Relaxed structures: WMo3Te8

A uniaxial stress strained WMo3Te8 along [11-20]. Positive strain is tensile. The atoms and the rest of the lattice relaxed, so that the only stress is the imposed one.

WMo3Te8 (P-6m2), -1% uniaxial strain along [11-20], relaxed in rVV10:
{"group": "Amm2", "cell": {"a": 28.529, "b": 3.562, "c": 6.246}, "sites": [["Mo", "2b", 0.5, 0, 0.3342], ["Mo", "4c", 0.2501, 0, 0.6666], ["Te", "4c", 0.0643, 0, 0.665], ["Te", "4c", 0.186, 0, 0.3342], ["Te", "4c", 0.3143, 0, 0.3343], ["Te", "4c", 0.4359, 0, 0.6666], ["W", "2a", 0, 0, 0.3326]]}

WMo3Te8 (P-6m2), -2% uniaxial strain along [11-20], relaxed in rVV10:
{"group": "Amm2", "cell": {"a": 28.591, "b": 3.526, "c": 6.26}, "sites": [["Mo", "2b", 0.5, 0, 0.3329], ["Mo", "4c", 0.2501, 0, 0.6669], ["Te", "4c", 0.0644, 0, 0.6647], ["Te", "4c", 0.186, 0, 0.3355], ["Te", "4c", 0.3143, 0, 0.3354], ["Te", "4c", 0.4358, 0, 0.6644], ["W", "2a", 0, 0, 0.3333]]}

WMo3Te8 (P-6m2), -3% uniaxial strain along [11-20], relaxed in rVV10:
{"group": "Amm2", "cell": {"a": 28.656, "b": 3.49, "c": 6.273}, "sites": [["Mo", "2b", 0.5, 0, 0.3325], ["Mo", "4c", 0.2501, 0, 0.6672], ["Te", "4c", 0.0645, 0, 0.6636], ["Te", "4c", 0.1859, 0, 0.3366], ["Te", "4c", 0.3144, 0, 0.3366], ["Te", "4c", 0.4358, 0, 0.6631], ["W", "2a", 0, 0, 0.3332]]}

WMo3Te8 (P-6m2), -3% uniaxial strain along [11-20], other dimensions held, relaxed in rVV10:
{"group": "Amm2", "cell": {"a": 28.464, "b": 3.49, "c": 6.232}, "sites": [["Mo", "2b", 0.5, 0, 0.3326], ["Mo", "4c", 0.2502, 0, 0.6671], ["Te", "4c", 0.065, 0, 0.6642], ["Te", "4c", 0.1854, 0, 0.3361], ["Te", "4c", 0.3149, 0, 0.3361], ["Te", "4c", 0.4353, 0, 0.6636], ["W", "2a", 0, 0, 0.3332]]}
